Crystal record: Zr6MoSn (Pm-3)

This crystal was derived from Nb6MoSn (Pm-3) by replacing Nb by Zr.

Structure relaxed by r2SCAN in our DFT code. Relaxed separately: the hybrid HSE06 (our DFT code), PBEsol (our DFT code) and the machine-learned potential PET-MAD-S 1.6.

Computing times, on virtual CPUs of a shared AMD EPYC server
Method | k-points | One run
r2SCAN (our DFT code) | 7×7×7 | 47 s on 1 CPU
PBEsol (our DFT code) | 7×7×7 | 22 s on 1 CPU
r2SCAN+SOC (our DFT code) | 7×7×7 | 48 s on 2 CPUs
MS1 (VASP) | 7×7×7 | not given
HSE06 (our DFT code) | 6×6×6 | 37 s on 6 CPUs
PET-MAD-S 1.6 | n/a | under 1 s on 1 CPU
PBEsol+DMFT (w2dynamics) | 8×8×8 | not given
One run is the wall time to compute the 8-atom cell from scratch, at fixed geometry with those k-points, plus any analysis of its bands, orbitals and charges, which differs between methods. DMFT's k-points and times are for primitive cells, which can have fewer atoms, and one run covers its bands and all the iterations of its loop.

HSE06 tends to make a metal's bands too wide and its moments too large, so a GGA is often nearer to measurement. The density of states is a broadened average over interpolated bands, and can be 20% or more from the value at the Fermi level itself.

Property | r2SCAN | HSE06 | PBEsol | PET-MAD-S 1.6
Formation energy (eV/atom) | −0.113 | −0.067 | −0.145 | −0.166
Volume per atom (Å³) | 21.60 | 21.55 | 20.76 | 21.70
Bulk modulus (GPa) | n/a | n/a | n/a | 99
Density of states at E_F (states/eV per atom) | 1.56 | 1.19 | 1.57 | n/a
Highest phonon at Γ (cm⁻¹) | n/a | 199 | 214 | 209

It has no band gap in r2SCAN, and the states at the Fermi level are mainly Zr d. It has none in HSE06 either. Dynamical mean-field theory (PBEsol+DMFT in w2dynamics; U = 3.2 eV and J = 0.53 eV on Mo d) describes the paramagnet at 600 K. Such results depend on U and J. The paramagnet is a Fermi liquid. It has a mass enhancement of 1.0 and no large unscreened d moment.

At 0 K, PBEsol finds it unstable, with imaginary vibration at the zone centre (down to 50i cm⁻¹).

The crystal is cubic (Pm-3). Its primitive cell in JSON:
{"lattice_angstrom": [[5.5699, 0.0, 0.0], [0.0, 5.5699, 0.0], [0.0, 0.0, 5.5699]], "species": ["Zr", "Zr", "Zr", "Zr", "Zr", "Zr", "Mo", "Sn"], "fractional": [[0.2443, 0.0, 0.5], [0.7557, 0.0, 0.5], [0.5, 0.2443, 0.0], [0.5, 0.7557, 0.0], [0.0, 0.5, 0.2443], [0.0, 0.5, 0.7557], [0.0, 0.0, 0.0], [0.5, 0.5, 0.5]]}